Computed properties of In3Ga2Sb5 (Cm)

The starting structure is that of InSb (F-43m), with 2/5 of the In replaced by Ga in one ordered arrangement.

VASP relaxed the cell in r2SCAN, with PBE PAW potentials (Ga_d, In_d, Sb), a 450 eV cutoff, Gaussian smearing of 0.02 eV. That geometry also served for mBJ (VASP). A copy was also relaxed with PBEsol (VASP) and the machine-learned potential PET-MAD-S 1.6+D3(BJ).

Computing times, on virtual CPUs of a shared Intel Xeon server
Method | k-points | One run
r2SCAN (VASP) | 6×6×6 | not given
r2SCAN (GPAW) | 6×6×6 | 28 min on 8 CPUs
PBEsol (VASP) | 6×6×6 | not given
mBJ (VASP) | 6×6×6 | not given
PET-MAD-S 1.6+D3(BJ) | n/a | under 1 s on 1 CPU
One run is the wall time to compute the 10-atom cell from scratch, at fixed geometry with those k-points, plus any analysis of its bands, orbitals and charges, which differs between methods.

Property | r2SCAN | mBJ | PBEsol | PET-MAD-S 1.6+D3(BJ)
Band gap (eV) | 0.06 | 0.38 | 0.00 | n/a
Formation energy (eV/atom) | −0.226 | n/a | −0.082 | −0.197
Volume per atom (Å³) | 32.57 | n/a | 32.11 | 31.92
Bulk modulus (GPa) | n/a | n/a | n/a | 46

The r2SCAN gap is so narrow that the bands may be crossed or inverted.

At 0 K, PET-MAD-S 1.6+D3(BJ) finds no imaginary vibration in a supercell of 80 atoms.

data_In3Ga2Sb5
_symmetry_space_group_name_H-M 'Cm'
_symmetry_Int_Tables_number 8
_cell_length_a 14.953
_cell_length_b 4.516
_cell_length_c 11.07
_cell_angle_alpha 90
_cell_angle_beta 119.37
_cell_angle_gamma 90
loop_
_atom_site_label
_atom_site_fract_x
_atom_site_fract_y
_atom_site_fract_z
Ga1 0.0041 0 0.003
Ga2 0.7978 0 0.1968
In1 0.2053 0 0.8107
In2 0.3989 0 0.5993
In3 0.5942 0 0.3893
Sb1 0.1954 0 0.5495
Sb2 0.3887 0 0.3367
Sb3 0.6013 0 0.1376
Sb4 0.8134 0 0.9666
Sb5 0.0008 0 0.7605

In has 4 Sb at 2.81 to 2.84 Å; Ga has 4 Sb at 2.66 to 2.70 Å.